Relaxed structures: InSeS

In InSeS, every In atom was replaced by Ga or Tl. Each began in the structure of InSeS, and the atoms and the lattice relaxed within its symmetry.

InSeS (P21/c), relaxed in PBEsol+D3(BJ) (GPAW):
{"group": "P2_1/c", "cell": {"a": 5.246, "b": 8.317, "c": 6.616, "beta": 92.36}, "sites": [["In", "4e", 0.03, 0.5783, 0.745], ["S", "4e", 0.19, 0.6579, 0.0889], ["Se", "4e", 0.3546, 0.1039, 0.0405]]}

InSeS (P21/c), relaxed in MS-B86bl (VASP):
{"group": "P2_1/c", "cell": {"a": 5.566, "b": 8.853, "c": 6.74, "beta": 91.76}, "sites": [["In", "4e", 0.0241, 0.5771, 0.7442], ["S", "4e", 0.1448, 0.663, 0.0868], ["Se", "4e", 0.3483, 0.0899, 0.0377]]}

InSeS (P21/c), relaxed in LDA (CP2K):
{"group": "P2_1/c", "cell": {"a": 5.304, "b": 8.45, "c": 6.63, "beta": 92.53}, "sites": [["In", "4e", 0.0284, 0.5763, 0.7447], ["S", "4e", 0.1784, 0.6606, 0.0881], ["Se", "4e", 0.3533, 0.1009, 0.0399]]}

TlSeS (P21/c), relaxed in MS-B86bl (VASP):
{"group": "P2_1/c", "cell": {"a": 5.356, "b": 9.928, "c": 7.124, "beta": 90.01}, "sites": [["S", "4e", 0.1202, 0.1794, 0.5], ["Se", "4e", 0.3464, 0.5888, 0.5], ["Tl", "4e", 0, 0.5, 0.7638]]}

TlSeS (P21/c), relaxed in LDA (CP2K):
{"group": "P2_1/c", "cell": {"a": 5.232, "b": 9.057, "c": 6.988, "beta": 91.04}, "sites": [["S", "4e", 0.1321, 0.6922, 0.0042], ["Se", "4e", 0.3483, 0.1032, 0.0012], ["Tl", "4e", 0.0066, 0.5005, 0.7564]]}
